Relaxed structures: Ti5Al11

The amount of Zn in Ti5Al11 was varied, by putting it in place of one Al atom (site 2 of 11) in cells of 32 and 16 atoms. In each cell the atoms and the lattice relaxed.

Ti5Al11 (Pmm2), relaxed in PBEsol (VASP):
{"group": "Pmm2", "cell": {"a": 2.859, "b": 4.589, "c": 19.616}, "sites": [["Al", "1a", 0, 0, 0.0857], ["Al", "1a", 0, 0, 0.5823], ["Al", "1b", 0, 0.5, 0.1645], ["Al", "1b", 0, 0.5, 0.4201], ["Al", "1c", 0.5, 0, 0.2153], ["Al", "1c", 0.5, 0, 0.4569], ["Al", "1c", 0.5, 0, 0.9545], ["Al", "1d", 0.5, 0.5, 0.0356], ["Al", "1d", 0.5, 0.5, 0.2958], ["Al", "1d", 0.5, 0.5, 0.5457], ["Al", "1d", 0.5, 0.5, 0.7902], ["Ti", "1a", 0, 0, 0.3373], ["Ti", "1a", 0, 0, 0.828], ["Ti", "1b", 0, 0.5, 0.6686], ["Ti", "1b", 0, 0.5, 0.9142], ["Ti", "1c", 0.5, 0, 0.7052]]}

Zn substituting for Al (site 2 of 11) in Ti5Al11 (Pmm2), 4.55% Zn, relaxed in r2SCAN (VASP):
32
Lattice="-2.8474 4.6177 0 -2.8474 -4.6177 0 2.8474 0 19.5831" pbc="T T T"
Al -1.424 -2.309 0.74
Al -1.424 2.309 0.738
Al -2.847 0 1.677
Al 0 0 1.677
Al -2.848 -2.309 3.222
Al -2.847 2.309 3.222
Al -4.271 -0.001 4.185
Al -1.424 0.001 4.185
Al -1.424 -2.309 5.749
Al -1.424 2.309 5.751
Ti -2.847 0 6.586
Ti 0 0 6.586
Al -2.846 -2.309 8.21
Al -2.849 2.309 8.21
Al -4.271 0.002 8.941
Al -1.424 -0.002 8.941
Al -1.424 2.309 10.645
Al -1.424 -2.309 10.677
Al -2.847 0 11.385
Al 0 0 11.385
Ti 0.04 -2.309 13.089
Ti -0.04 2.309 13.089
Ti -1.424 -0.016 13.813
Ti 1.424 0.016 13.813
Zn -1.424 -2.309 15.49
Al -1.424 2.309 15.47
Ti -2.847 0 16.242
Ti 0 0 16.242
Ti 0.002 -2.309 17.937
Ti -0.002 2.309 17.937
Al -1.424 -0.003 18.747
Al 1.424 0.003 18.747

Zn substituting for Al (site 2 of 11) in Ti5Al11 (Pmm2), 4.55% Zn, relaxed in PBEsol (VASP):
32
Lattice="-2.8397 4.6088 0 -2.8397 -4.6088 0 2.8397 0 19.5887" pbc="T T T"
Al -1.42 -2.304 0.695
Al -1.42 2.304 0.694
Al -2.84 0 1.667
Al 0 0 1.667
Al -2.84 -2.304 3.209
Al -2.84 2.304 3.209
Al -4.26 -0.001 4.214
Al -1.42 0.001 4.214
Al -1.42 -2.304 5.782
Al -1.42 2.304 5.785
Ti -2.84 0 6.61
Ti 0 0 6.61
Al -2.836 -2.304 8.23
Al -2.843 2.304 8.23
Al -4.26 -0.003 8.956
Al -1.42 0.003 8.956
Al -1.42 -2.304 10.711
Al -1.42 2.304 10.679
Al -2.84 0 11.413
Al 0 0 11.413
Ti 0.047 -2.304 13.114
Ti -0.047 2.304 13.114
Ti -1.42 -0.013 13.821
Ti 1.42 0.013 13.821
Zn -1.42 -2.304 15.487
Al -1.42 2.304 15.476
Ti -2.84 0 16.217
Ti 0 0 16.217
Ti 0.002 -2.304 17.909
Ti -0.002 2.304 17.909
Al -1.42 -0.003 18.695
Al 1.42 0.003 18.695

Zn substituting for Al (site 2 of 11) in Ti5Al11 (Pmm2), 9.09% Zn, relaxed in r2SCAN (VASP):
16
Lattice="2.8522 0 0 0 4.5992 0 0 0 19.5663" pbc="T T T"
Al 1.426 2.3 0.727
Al 0 0 1.663
Al 0 2.3 3.222
Al 1.426 0 4.185
Al 1.426 2.3 5.751
Ti 0 0 6.585
Al 0 2.3 8.21
Al 1.426 0 8.943
Al 1.426 2.3 10.667
Al 0 0 11.378
Ti 0 2.3 13.101
Ti 1.426 0 13.799
Zn 1.426 2.3 15.471
Ti 0 0 16.202
Ti 0 2.3 17.917
Al 1.426 0 18.709

Zn substituting for Al (site 2 of 11) in Ti5Al11 (Pmm2), 9.09% Zn, relaxed in PBEsol (VASP):
16
Lattice="2.8446 0 0 0 4.589 0 0 0 19.5682" pbc="T T T"
Al 1.422 2.295 0.68
Al 0 0 1.653
Al 0 2.295 3.212
Al 1.422 0 4.215
Al 1.422 2.295 5.786
Ti 0 0 6.61
Al 0 2.295 8.232
Al 1.422 0 8.957
Al 1.422 2.295 10.704
Al 0 0 11.402
Ti 0 2.295 13.132
Ti 1.422 0 13.797
Zn 1.422 2.295 15.473
Ti 0 0 16.166
Ti 0 2.295 17.881
Al 1.422 0 18.647
